Zr3CrN4 (R-3m)

The starting structure is that of ZrN (Fm-3m), with 1/4 of the Zr replaced by Cr in one ordered arrangement.

VASP relaxed the cell in PBEsol, with PBE PAW potentials (N, Cr_pv, Zr_sv), a 520 eV cutoff, Gaussian smearing of 0.1 eV. A copy was also relaxed with the machine-learned potential MACE-MPA-0.

Computing times, on virtual CPUs of a shared server
Method | k-points | One run
PBEsol (VASP) | 14×14×14 | 3.1 min on 16 CPUs
MACE-MPA-0 | n/a | under 1 s on 1 CPU
One run is the wall time to compute the 8-atom cell from scratch, at fixed geometry with those k-points, plus any analysis of its bands, orbitals and charges, which differs between methods.

The density of states is a broadened average over interpolated bands, and can be 20% or more from the value at the Fermi level itself. The spins were started parallel, and another order may lie lower.

Property | PBEsol | MACE-MPA-0
Formation energy (eV/atom) | −1.596 | −1.375
Spin moment per atom (μB) | 0.24 | n/a
Volume per atom (Å³) | 10.91 | 11.29
Bulk modulus (GPa) | n/a | 227
Density of states at E_F (states/eV per atom) | 0.28 | n/a

It has no band gap in PBEsol, and the states at the Fermi level are mainly Zr d and Cr d. In Quantum ESPRESSO, PBEsol converged to another spin state. Local-orbital LDA in the program CP2K disagrees on the density of states at E_F, giving 0.92 states/eV per atom.

At 0 K, MACE-MPA-0 finds no imaginary vibration in a supercell of 32 atoms.

The crystal is trigonal (R-3m). Its primitive cell in POSCAR format:
Zr3CrN4
1.0
0 3.1788 0
0 1.5894 2.7529
9.9707 -1.5894 -0.9176
N Cr Zr
4 1 3
Direct
0.6214 0.6214 0.8641
0.8682 0.8682 0.6047
0.1318 0.1318 0.3953
0.3786 0.3786 0.1359
0.5 0.5 0.5
0.2442 0.2442 0.7325
0.7558 0.7558 0.2675
0 0 0